Relaxed structures: Rh4NiPtAl6

In Rh4NiPtAl6, every Pt atom was replaced by Ru or Ir. Each began in the structure of Rh4NiPtAl6, and the atoms and the lattice relaxed within its symmetry.

Rh4NiPtAl6 (I4/mmm), relaxed in LDA (VASP):
{"group": "I4/mmm", "cell": {"a": 4.155, "c": 17.933}, "sites": [["Al", "4d", 0, 0.5, 0.25], ["Al", "8g", 0, 0.5, 0.083], ["Ni", "2b", 0, 0, 0.5], ["Pt", "2a", 0, 0, 0], ["Rh", "4e", 0, 0, 0.167], ["Rh", "4e", 0, 0, 0.3345]]}

Rh4NiPtAl6 (I4/mmm), relaxed in r2SCAN-L (VASP):
{"group": "I4/mmm", "cell": {"a": 4.212, "c": 18.058}, "sites": [["Al", "4d", 0, 0.5, 0.25], ["Al", "8g", 0, 0.5, 0.0827], ["Ni", "2b", 0, 0, 0.5], ["Pt", "2a", 0, 0, 0], ["Rh", "4e", 0, 0, 0.1672], ["Rh", "4e", 0, 0, 0.335]]}

Rh4NiPtAl6 (I4/mmm), relaxed in HSE03 (our DFT code):
{"group": "I4/mmm", "cell": {"a": 4.245, "c": 17.505}, "sites": [["Al", "4d", 0, 0.5, 0.25], ["Al", "8g", 0, 0.5, 0.0824], ["Ni", "2b", 0, 0, 0.5], ["Pt", "2a", 0, 0, 0], ["Rh", "4e", 0, 0, 0.1661], ["Rh", "4e", 0, 0, 0.3348]]}

Rh4NiRuAl6 (I4/mmm), relaxed in PBEsol (our DFT code):
{"group": "I4/mmm", "cell": {"a": 4.174, "c": 17.78}, "sites": [["Al", "4d", 0, 0.5, 0.25], ["Al", "8g", 0, 0.5, 0.0811], ["Ni", "2b", 0, 0, 0.5], ["Rh", "4e", 0, 0, 0.1655], ["Rh", "4e", 0, 0, 0.3335], ["Ru", "2a", 0, 0, 0]]}

Rh4NiRuAl6 (I4/mmm), relaxed in LDA (VASP):
{"group": "I4/mmm", "cell": {"a": 4.147, "c": 17.659}, "sites": [["Al", "4d", 0, 0.5, 0.25], ["Al", "8g", 0, 0.5, 0.0809], ["Ni", "2b", 0, 0, 0.5], ["Rh", "4e", 0, 0, 0.1655], ["Rh", "4e", 0, 0, 0.3336], ["Ru", "2a", 0, 0, 0]]}

Rh4NiRuAl6 (I4/mmm), relaxed in HSE03 (our DFT code):
{"group": "I4/mmm", "cell": {"a": 4.164, "c": 17.851}, "sites": [["Al", "4d", 0, 0.5, 0.25], ["Al", "8g", 0, 0.5, 0.0815], ["Ni", "2b", 0, 0, 0.5], ["Rh", "4e", 0, 0, 0.1652], ["Rh", "4e", 0, 0, 0.3328], ["Ru", "2a", 0, 0, 0]]}

Rh4NiIrAl6 (I4/mmm), relaxed in PBEsol (our DFT code):
{"group": "I4/mmm", "cell": {"a": 4.204, "c": 17.651}, "sites": [["Al", "4d", 0, 0.5, 0.25], ["Al", "8g", 0, 0.5, 0.0816], ["Ir", "2a", 0, 0, 0], ["Ni", "2b", 0, 0, 0.5], ["Rh", "4e", 0, 0, 0.1655], ["Rh", "4e", 0, 0, 0.3339]]}

Rh4NiIrAl6 (I4/mmm), relaxed in LDA (VASP):
{"group": "I4/mmm", "cell": {"a": 4.178, "c": 17.546}, "sites": [["Al", "4d", 0, 0.5, 0.25], ["Al", "8g", 0, 0.5, 0.0816], ["Ir", "2a", 0, 0, 0], ["Ni", "2b", 0, 0, 0.5], ["Rh", "4e", 0, 0, 0.1655], ["Rh", "4e", 0, 0, 0.3339]]}

Rh4NiIrAl6 (I4/mmm), relaxed in r2SCAN-L (VASP):
{"group": "I4/mmm", "cell": {"a": 4.226, "c": 17.732}, "sites": [["Al", "4d", 0, 0.5, 0.25], ["Al", "8g", 0, 0.5, 0.0813], ["Ir", "2a", 0, 0, 0], ["Ni", "2b", 0, 0, 0.5], ["Rh", "4e", 0, 0, 0.1656], ["Rh", "4e", 0, 0, 0.3341]]}

Rh4NiIrAl6 (I4/mmm), relaxed in HSE03 (our DFT code):
{"group": "I4/mmm", "cell": {"a": 4.208, "c": 17.614}, "sites": [["Al", "4d", 0, 0.5, 0.25], ["Al", "8g", 0, 0.5, 0.0813], ["Ir", "2a", 0, 0, 0], ["Ni", "2b", 0, 0, 0.5], ["Rh", "4e", 0, 0, 0.1652], ["Rh", "4e", 0, 0, 0.3335]]}

Rh4NiIrAl6 (I4/mmm), relaxed in HSE06 (our DFT code):
{"group": "I4/mmm", "cell": {"a": 4.205, "c": 17.6}, "sites": [["Al", "4d", 0, 0.5, 0.25], ["Al", "8g", 0, 0.5, 0.0813], ["Ir", "2a", 0, 0, 0], ["Ni", "2b", 0, 0, 0.5], ["Rh", "4e", 0, 0, 0.1652], ["Rh", "4e", 0, 0, 0.3334]]}
